Relaxed structures: MnGeO3

In MnGeO3, every Mn atom was replaced by Cr or Cd. Each began in the structure of MnGeO3, and the atoms and the lattice relaxed within its symmetry.

MnGeO3 (R-3), spin-polarized, relaxed in r2SCAN (VASP):
{"group": "R-3", "cell": {"a": 5.017, "c": 14.368}, "sites": [["Ge", "6c", 0, 0, 0.1572], ["Mn", "6c", 0, 0, 0.363], ["O", "18f", 0.0131, 0.381, 0.4258]]}

CrGeO3 (R-3), spin-polarized, relaxed in PBEsol (GPAW) (doubtful: it relaxed to a cell whose proportions differ from the given one's by over 8%):
{"group": "R-3", "cell": {"a": 4.801, "c": 18.958}, "sites": [["Cr", "6c", 0, 0, 0.3331], ["Ge", "6c", 0, 0, 0.1063], ["O", "18f", 0.0006, 0.6554, 0.0568]]}

CdGeO3 (R-3), relaxed in r2SCAN (VASP):
{"group": "R-3", "cell": {"a": 5.125, "c": 15.059}, "sites": [["Cd", "6c", 0, 0, 0.3663], ["Ge", "6c", 0, 0, 0.1595], ["O", "18f", 0.0104, 0.6165, 0.429]]}

CdGeO3 (R-3), relaxed in PBEsol (GPAW):
{"group": "R-3", "cell": {"a": 5.131, "c": 14.947}, "sites": [["Cd", "6c", 0, 0, 0.3673], ["Ge", "6c", 0, 0, 0.1595], ["O", "18f", 0.0114, 0.6182, 0.428]]}

CdGeO3 (R-3), held on the lattice of MnGeO3, relaxed in r2SCAN (VASP):
{"group": "R-3", "cell": {"a": 5.017, "c": 14.363}, "sites": [["Cd", "6c", 0, 0, 0.368], ["Ge", "6c", 0, 0, 0.1587], ["O", "18f", 0.0101, 0.3967, 0.4264]]}

CdGeO3 (R-3), held on the lattice of MnGeO3, relaxed in PBEsol (GPAW):
{"group": "R-3", "cell": {"a": 5.021, "c": 14.378}, "sites": [["Cd", "6c", 0, 0, 0.3685], ["Ge", "6c", 0, 0, 0.159], ["O", "18f", 0.0111, 0.3957, 0.4256]]}
